Relaxed structures: ZnSnGeO5

In ZnSnGeO5, a fraction x of the Ge atoms was replaced by Si. Every composition used one cell of 16 atoms with 2 of these sites, and the atoms and the lattice relaxed.

ZnSnGeO5 (C2/c), relaxed in SG4 (VASP):
{"group": "C2/c", "cell": {"a": 7.655, "b": 8.377, "c": 7.491, "beta": 119.41}, "sites": [["Ge", "4e", 0, 0.3547, 0.75], ["O", "4e", 0, 0.0861, 0.25], ["O", "8f", 0.0011, 0.2431, 0.9478], ["O", "8f", 0.1891, 0.4947, 0.3443], ["Sn", "4a", 0, 0, 0], ["Zn", "4e", 0, 0.3115, 0.25]]}

Zn2Sn2SiGeO10 (C2), relaxed in PBEsol (VASP):
{"group": "C2", "cell": {"a": 7.595, "b": 8.288, "c": 7.446, "beta": 119.25}, "sites": [["Ge", "2a", 0, 0.3522, 0], ["O", "2a", 0, 0.9098, 0], ["O", "2b", 0, 0.0877, 0.5], ["O", "4c", 0.0041, 0.2425, 0.8025], ["O", "4c", 0.0078, 0.7541, 0.3212], ["O", "4c", 0.1836, 0.5063, 0.5968], ["O", "4c", 0.1911, 0.5033, 0.0966], ["Si", "2b", 0, 0.6441, 0.5], ["Sn", "4c", 0.0038, 0.997, 0.2538], ["Zn", "2a", 0, 0.6847, 0], ["Zn", "2b", 0, 0.3152, 0.5]]}

Zn2Sn2SiGeO10 (C2), relaxed in SG4 (VASP):
{"group": "C2", "cell": {"a": 7.598, "b": 8.285, "c": 7.45, "beta": 119.23}, "sites": [["Ge", "2a", 0, 0.3519, 0], ["O", "2a", 0, 0.91, 0], ["O", "2b", 0, 0.0875, 0.5], ["O", "4c", 0.005, 0.2423, 0.8033], ["O", "4c", 0.0085, 0.7542, 0.322], ["O", "4c", 0.1835, 0.507, 0.5971], ["O", "4c", 0.1911, 0.5026, 0.0971], ["Si", "2b", 0, 0.6443, 0.5], ["Sn", "4c", 0.0038, 0.997, 0.2538], ["Zn", "2a", 0, 0.6846, 0], ["Zn", "2b", 0, 0.3153, 0.5]]}

ZnSnSiO5 (C2/c), relaxed in PBEsol (VASP):
{"group": "C2/c", "cell": {"a": 7.527, "b": 8.21, "c": 7.395, "beta": 118.99}, "sites": [["O", "4e", 0, 0.0924, 0.75], ["O", "8f", 0.0139, 0.2443, 0.0728], ["O", "8f", 0.1853, 0.491, 0.3503], ["Si", "4e", 0, 0.3533, 0.25], ["Sn", "4a", 0, 0, 0], ["Zn", "4e", 0, 0.3193, 0.75]]}

ZnSnSiO5 (C2/c), relaxed in SG4 (VASP):
{"group": "C2/c", "cell": {"a": 7.528, "b": 8.207, "c": 7.399, "beta": 118.96}, "sites": [["O", "4e", 0, 0.0923, 0.75], ["O", "8f", 0.0149, 0.2441, 0.0738], ["O", "8f", 0.1852, 0.4902, 0.3508], ["Si", "4e", 0, 0.353, 0.25], ["Sn", "4a", 0, 0, 0], ["Zn", "4e", 0, 0.3196, 0.75]]}
